Relaxed structures: NbN

In NbN, every N atom was replaced by C, P or As. Each began in the structure of NbN, and the atoms and the lattice relaxed within its symmetry.

NbC (P63/mmc), relaxed in r2SCAN (VASP):
{"group": "P6_3/mmc", "cell": {"a": 3.15, "c": 10.717}, "sites": [["C", "2a", 0, 0, 0], ["C", "2d", "1/3", "2/3", 0.75], ["Nb", "4f", "1/3", "2/3", 0.1155]]}

NbP (P63/mmc), unstable to distortion according to a learned potential, relaxed in r2SCAN (VASP):
{"group": "P6_3/mmc", "cell": {"a": 3.52, "c": 12.094}, "sites": [["Nb", "4f", "1/3", "2/3", 0.1181], ["P", "2a", 0, 0, 0], ["P", "2d", "1/3", "2/3", 0.75]]}

NbAs (P63/mmc), unstable to distortion according to a learned potential, relaxed in r2SCAN (VASP):
{"group": "P6_3/mmc", "cell": {"a": 3.492, "c": 13.531}, "sites": [["As", "2a", 0, 0, 0], ["As", "2d", "1/3", "2/3", 0.75], ["Nb", "4f", "1/3", "2/3", 0.1251]]}

NbAs (P63/mmc), unstable to distortion according to a learned potential, relaxed in PBEsol (GPAW):
{"group": "P6_3/mmc", "cell": {"a": 3.409, "c": 13.759}, "sites": [["As", "2a", 0, 0, 0], ["As", "2d", "1/3", "2/3", 0.75], ["Nb", "4f", "1/3", "2/3", 0.1258]]}

NbC (P63/mmc), held on the lattice of NbN, relaxed in r2SCAN (VASP):
{"group": "P6_3/mmc", "cell": {"a": 2.991, "c": 11.178}, "sites": [["C", "2a", 0, 0, 0], ["C", "2d", "1/3", "2/3", 0.75], ["Nb", "4f", "1/3", "2/3", 0.1167]]}

NbC (P63/mmc), held on the lattice of NbN, relaxed in PBEsol (GPAW):
{"group": "P6_3/mmc", "cell": {"a": 2.963, "c": 11.094}, "sites": [["C", "2a", 0, 0, 0], ["C", "2d", "1/3", "2/3", 0.75], ["Nb", "4f", "1/3", "2/3", 0.1166]]}
